Computed properties of TiSnPt2Se8 (Cm)

The starting structure is that of PtSe2 (P-3m1), with 1/4 of the Pt replaced by Ti and 1/4 of the Pt replaced by Sn in one ordered arrangement.

We optimised the atoms and lattice with plane-wave HSE06+D3 in VASP, keeping the symmetry. We then ran r2SCAN (our DFT code) and mBEEF (VASP) on the result. For comparison we relaxed it with r2SCAN+D3(BJ) (our DFT code).

Computing times, on virtual CPUs of a shared AMD EPYC server
Method | k-points | One run
HSE06+D3 (VASP) | 3×3×3 | not given
r2SCAN+D3(BJ) (our DFT code) | 8×8×8 | 3.5 min on 6 CPUs
r2SCAN (our DFT code) | 8×8×8 | 4.1 min on 2 CPUs
mBEEF (VASP) | 8×8×8 | not given
One run is the wall time to compute the 12-atom cell from scratch, at fixed geometry with those k-points, plus any analysis of its bands, orbitals and charges, which differs between methods. Semilocal runs correct the energies, forces and stresses of HSE06+D3 (VASP) for a coarse k-mesh, and a single run's time leaves them out.

Spin-orbit coupling is left out of the properties listed below, though the crystal holds Pt. HSE06+D3 (VASP): In tests on layered crystals, this functional mostly had a layer's own lattice within 1%, but put the layers 2 to 3% too far apart. mBEEF is a meta-GGA that was fitted to molecules, solids and adsorption together. mBEEF typically makes a semiconductor's gap 0.5 eV too narrow. The HSE06+D3 k-mesh is coarse, which can put its gap about 0.1 eV off.

Method | Band gap (eV) | Formation energy (eV/atom) | Volume per atom (Å³)
HSE06+D3 | 1.02 | n/a | 23.52
r2SCAN+D3(BJ) | 0.45 | −0.633 | 23.32
r2SCAN | 0.58 | n/a | n/a
mBEEF | 0.69 | n/a | n/a

In HSE06+D3 the gap is indirect. rVV10 in our DFT code disagrees on the band gap, giving 0.00 eV.

The crystal is monoclinic (Cm). Its primitive cell in POSCAR format:
TiSnPt2Se8
1.0
0 -3.6814 0
-6.9424 1.8407 -0.2044
-0.7776 1.8407 -11.067
Ti Se Sn Pt
1 8 1 2
Direct
0.0102 0.0367 0.9837
0.104 0.4802 0.7278
0.8786 0.9896 0.7677
0.6062 0.7253 0.487
0.3875 0.2398 0.5352
0.1261 0.0281 0.224
0.876 0.4726 0.2793
0.6358 0.2853 0.9862
0.3851 0.7663 0.004
0.4977 0.7537 0.2417
0.4995 0.2391 0.7598
0.9934 0.4833 0.5035